Orthorhombic Pb2CdSn2TeSe4 from first principles

This crystal was built from Pb2CdSn2Se5 (Imm2; itself made from PbSe by substitution) by replacing 20% of the Se by Te in an ordered pattern.

Our DFT code relaxed the cell in r2SCAN, with our DFT code's soft PAW datasets, plane waves to 500 eV, Gaussian smearing of 0.02 eV. That geometry also served for the hybrid HSE06 (VASP). A copy was also relaxed with PBEsol (our DFT code) and the machine-learned potential PET-OMat-S.

Computing times, on virtual CPUs of a shared AMD EPYC server
Method | k-points | One run
r2SCAN (our DFT code) | 6×6×6 | 2.6 min on 1 CPU
PBEsol (our DFT code) | 6×6×6 | 1.8 min on 1 CPU
LAK (VASP) | 6×6×6 | not given
HSE06 (VASP) | 3×3×3 | not given
PET-OMat-S | n/a | under 1 s on 1 CPU
One run is the wall time to compute the 10-atom cell from scratch, at fixed geometry with those k-points, plus any analysis of its bands, orbitals and charges, which differs between methods.

Spin-orbit coupling is left out of the properties listed below, though the crystal holds Pb and Te.

The crystal is orthorhombic (Imm2). Its primitive cell in fractional coordinates:
a, b, c = 4.321, 6.083, 11.505 Å; α, β, γ = 105.33°, 100.82°, 90°
Te 0.8075 0.3075 0.615
Se 0.2108 0.7108 0.4216
Se 0.599 0.099 0.198
Se 0.0106 0.5106 0.0212
Se 0.3947 0.8947 0.7894
Cd 0.7915 0.7915 0.583
Sn 0.4035 0.4035 0.807
Sn 0.5984 0.5984 0.1968
Pb 0.9914 0.9914 0.9829
Pb 0.1925 0.1925 0.3851

Cd has 4 Se at 2.78 to 3.12 and 2 Te at 3.06 Å.

Band gap (eV): r2SCAN gives 0.20, HSE06 gives 0.41, PBEsol gives 0.00
Formation energy (eV/atom): r2SCAN gives −0.508, PBEsol gives −0.432, PET-OMat-S gives −0.452
Volume per atom (Å³): r2SCAN gives 28.61, PBEsol gives 27.31, PET-OMat-S gives 29.07

At 0 K, r2SCAN finds it unstable, with imaginary vibration at the zone centre (down to 74i cm⁻¹).